Relaxed structures: CaNi2Zn3

The amount of Sn in CaNi2Zn3 was varied, by putting it in place of one Zn atom (site 1 of 2) in cells of 36 and 18 atoms. In each cell the atoms and the lattice relaxed.

CaNi2Zn3 (P6/mmm), relaxed in r2SCAN+rVV10:
{"group": "P6/mmm", "cell": {"a": 8.889, "c": 3.996}, "sites": [["Ca", "1a", 0, 0, 0], ["Ca", "2d", "1/3", "2/3", 0.5], ["Ni", "6l", 0.1821, 0.3642, 0], ["Zn", "3f", 0, 0.5, 0], ["Zn", "6k", 0, 0.2915, 0.5]]}

CaNi2Zn3 (P6/mmm), relaxed in HSE12s:
{"group": "P6/mmm", "cell": {"a": 9.056, "c": 4.042}, "sites": [["Ca", "1a", 0, 0, 0], ["Ca", "2d", "1/3", "2/3", 0.5], ["Ni", "6l", 0.1822, 0.3643, 0], ["Zn", "3f", 0, 0.5, 0], ["Zn", "6k", 0, 0.2926, 0.5]]}

CaNi2Zn3 (P6/mmm), relaxed in HSE06:
{"group": "P6/mmm", "cell": {"a": 9.048, "c": 4.033}, "sites": [["Ca", "1a", 0, 0, 0], ["Ca", "2d", "1/3", "2/3", 0.5], ["Ni", "6l", 0.1826, 0.3653, 0], ["Zn", "3f", 0, 0.5, 0], ["Zn", "6k", 0, 0.2913, 0.5]]}

Sn substituting for Zn (site 1 of 2) in CaNi2Zn3 (P6/mmm), 5.56% Sn, relaxed in r2SCAN:
{"group": "Cmmm", "cell": {"a": 8.98, "b": 15.52, "c": 8.079}, "sites": [["Ca", "2a", 0, 0, 0], ["Ca", "2d", 0, 0, 0.5], ["Ca", "8n", 0, 0.3334, 0.2544], ["Ni", "4i", 0, 0.1807, 0], ["Ni", "4j", 0, 0.1828, 0.5], ["Ni", "8p", 0.2355, 0.406, 0], ["Ni", "8q", 0.2292, 0.4084, 0.5], ["Sn", "2b", 0, 0.5, 0], ["Zn", "2c", 0, 0.5, 0.5], ["Zn", "4e", 0.25, 0.25, 0], ["Zn", "4f", 0.25, 0.25, 0.5], ["Zn", "8o", 0.215, 0.5, 0.2536], ["Zn", "16r", 0.1442, 0.1462, 0.2515]]}

Sn substituting for Zn (site 1 of 2) in CaNi2Zn3 (P6/mmm), 5.56% Sn, relaxed in PBEsol:
{"group": "Cmmm", "cell": {"a": 8.925, "b": 15.418, "c": 8.047}, "sites": [["Ca", "2a", 0, 0, 0], ["Ca", "2d", 0, 0, 0.5], ["Ca", "8n", 0, 0.3333, 0.2546], ["Ni", "4i", 0, 0.1808, 0], ["Ni", "4j", 0, 0.1826, 0.5], ["Ni", "8p", 0.2354, 0.4064, 0], ["Ni", "8q", 0.2291, 0.4086, 0.5], ["Sn", "2b", 0, 0.5, 0], ["Zn", "2c", 0, 0.5, 0.5], ["Zn", "4e", 0.25, 0.25, 0], ["Zn", "4f", 0.25, 0.25, 0.5], ["Zn", "8o", 0.2149, 0.5, 0.2535], ["Zn", "16r", 0.1449, 0.147, 0.2515]]}

Sn substituting for Zn (site 1 of 2) in CaNi2Zn3 (P6/mmm), 5.56% Sn, relaxed in r2SCAN+rVV10:
{"group": "Cmmm", "cell": {"a": 8.934, "b": 15.438, "c": 8.058}, "sites": [["Ca", "2a", 0, 0, 0], ["Ca", "2d", 0, 0, 0.5], ["Ca", "8n", 0, 0.3333, 0.2543], ["Ni", "4i", 0, 0.1809, 0], ["Ni", "4j", 0, 0.1829, 0.5], ["Ni", "8p", 0.2356, 0.4062, 0], ["Ni", "8q", 0.229, 0.4085, 0.5], ["Sn", "2b", 0, 0.5, 0], ["Zn", "2c", 0, 0.5, 0.5], ["Zn", "4e", 0.25, 0.25, 0], ["Zn", "4f", 0.25, 0.25, 0.5], ["Zn", "8o", 0.215, 0.5, 0.2534], ["Zn", "16r", 0.1445, 0.1465, 0.2515]]}

Sn substituting for Zn (site 1 of 2) in CaNi2Zn3 (P6/mmm), 5.56% Sn, relaxed in HSE06:
{"group": "Cmmm", "cell": {"a": 9.055, "b": 15.707, "c": 8.147}, "sites": [["Ca", "2a", 0, 0, 0], ["Ca", "2d", 0, 0, 0.5], ["Ca", "8n", 0, 0.3336, 0.2543], ["Ni", "4i", 0, 0.1805, 0], ["Ni", "4j", 0, 0.1832, 0.5], ["Ni", "8p", 0.2328, 0.406, 0], ["Ni", "8q", 0.2288, 0.408, 0.5], ["Sn", "2b", 0, 0.5, 0], ["Zn", "2c", 0, 0.5, 0.5], ["Zn", "4e", 0.25, 0.25, 0], ["Zn", "4f", 0.25, 0.25, 0.5], ["Zn", "8o", 0.213, 0.5, 0.254], ["Zn", "16r", 0.1446, 0.1461, 0.2513]]}

Sn substituting for Zn (site 1 of 2) in CaNi2Zn3 (P6/mmm), 11.1% Sn, relaxed in r2SCAN:
{"group": "Cmmm", "cell": {"a": 9.013, "b": 15.601, "c": 4.065}, "sites": [["Ca", "2a", 0, 0, 0], ["Ca", "4j", 0, 0.3322, 0.5], ["Ni", "4i", 0, 0.1815, 0], ["Ni", "8p", 0.2353, 0.4056, 0], ["Sn", "2b", 0, 0.5, 0], ["Zn", "4e", 0.25, 0.25, 0], ["Zn", "4h", 0.2223, 0.5, 0.5], ["Zn", "8q", 0.1431, 0.1463, 0.5]]}

Sn substituting for Zn (site 1 of 2) in CaNi2Zn3 (P6/mmm), 11.1% Sn, relaxed in PBEsol:
{"group": "Cmmm", "cell": {"a": 8.958, "b": 15.497, "c": 4.048}, "sites": [["Ca", "2a", 0, 0, 0], ["Ca", "4j", 0, 0.3322, 0.5], ["Ni", "4i", 0, 0.1815, 0], ["Ni", "8p", 0.2351, 0.406, 0], ["Sn", "2b", 0, 0.5, 0], ["Zn", "4e", 0.25, 0.25, 0], ["Zn", "4h", 0.2227, 0.5, 0.5], ["Zn", "8q", 0.1438, 0.1472, 0.5]]}

Sn substituting for Zn (site 1 of 2) in CaNi2Zn3 (P6/mmm), 11.1% Sn, relaxed in r2SCAN+rVV10:
{"group": "Cmmm", "cell": {"a": 8.98, "b": 15.518, "c": 4.048}, "sites": [["Ca", "2a", 0, 0, 0], ["Ca", "4j", 0, 0.3322, 0.5], ["Ni", "4i", 0, 0.1817, 0], ["Ni", "8p", 0.2354, 0.4058, 0], ["Sn", "2b", 0, 0.5, 0], ["Zn", "4e", 0.25, 0.25, 0], ["Zn", "4h", 0.2222, 0.5, 0.5], ["Zn", "8q", 0.1434, 0.1467, 0.5]]}

Sn substituting for Zn (site 1 of 2) in CaNi2Zn3 (P6/mmm), 11.1% Sn, relaxed in HSE12s:
{"group": "Cmmm", "cell": {"a": 9.072, "b": 15.807, "c": 4.105}, "sites": [["Ca", "2a", 0, 0, 0], ["Ca", "4j", 0, 0.333, 0.5], ["Ni", "4i", 0, 0.181, 0], ["Ni", "8p", 0.2318, 0.4056, 0], ["Sn", "2b", 0, 0.5, 0], ["Zn", "4e", 0.25, 0.25, 0], ["Zn", "4h", 0.2183, 0.5, 0.5], ["Zn", "8q", 0.1442, 0.1467, 0.5]]}

Sn substituting for Zn (site 1 of 2) in CaNi2Zn3 (P6/mmm), 11.1% Sn, relaxed in HSE06:
{"group": "Cmmm", "cell": {"a": 9.059, "b": 15.779, "c": 4.105}, "sites": [["Ca", "2a", 0, 0, 0], ["Ca", "4j", 0, 0.333, 0.5], ["Ni", "4i", 0, 0.1815, 0], ["Ni", "8p", 0.2327, 0.4054, 0], ["Sn", "2b", 0, 0.5, 0], ["Zn", "4e", 0.25, 0.25, 0], ["Zn", "4h", 0.2187, 0.5, 0.5], ["Zn", "8q", 0.1436, 0.1461, 0.5]]}
